Relaxed structures: BiFe2AlO6

Biaxial strain was applied to BiFe2AlO6 in the (0001) plane. Positive strain is tensile. Indices refer to the conventional cell of the ordered crystal (R3). The atoms and the rest of the lattice relaxed, so that the only stress is the imposed one.

BiFe2AlO6 (R3), -0.8% biaxial strain in the (0001) plane, spin-polarized, relaxed in PBE (Quantum ESPRESSO):
{"group": "R3", "cell": {"a": 5.216, "c": 14.257}, "sites": [["Al", "3a", 0, 0, 0.5195], ["Bi", "3a", 0, 0, 0.9962], ["Fe", "3a", 0, 0, 0.2124], ["Fe", "3a", 0, 0, 0.7289], ["O", "9b", 0.0009, 0.6624, 0.7887], ["O", "9b", 0.0915, 0.3603, 0.277]]}

BiFe2AlO6 (R3), -1.6% biaxial strain in the (0001) plane, spin-polarized, relaxed in PBE (Quantum ESPRESSO):
{"group": "R3", "cell": {"a": 5.173, "c": 14.383}, "sites": [["Al", "3a", 0, 0, 0.4799], ["Bi", "3a", 0, 0, 0.0037], ["Fe", "3a", 0, 0, 0.2709], ["Fe", "3a", 0, 0, 0.7892], ["O", "9b", 0.0053, 0.6715, 0.5443], ["O", "9b", 0.0258, 0.4247, 0.0565]]}

BiFe2AlO6 (R3), -2.4% biaxial strain in the (0001) plane, spin-polarized, relaxed in PBE (Quantum ESPRESSO):
{"group": "R3", "cell": {"a": 5.131, "c": 14.518}, "sites": [["Al", "3a", 0, 0, 0.5207], ["Bi", "3a", 0, 0, 0.9964], ["Fe", "3a", 0, 0, 0.2092], ["Fe", "3a", 0, 0, 0.7295], ["O", "9b", 0.0054, 0.6719, 0.1228], ["O", "9b", 0.091, 0.3578, 0.2766]]}

BiFe2AlO6 (R3), -2.4% biaxial strain in the (0001) plane, other dimensions held, spin-polarized, relaxed in PBE (Quantum ESPRESSO):
{"group": "R3", "cell": {"a": 5.131, "c": 14.127}, "sites": [["Al", "3a", 0, 0, 0.5194], ["Bi", "3a", 0, 0, 0.9944], ["Fe", "3a", 0, 0, 0.2104], ["Fe", "3a", 0, 0, 0.7279], ["O", "9b", 0.0018, 0.6614, 0.7889], ["O", "9b", 0.0959, 0.3587, 0.2784]]}
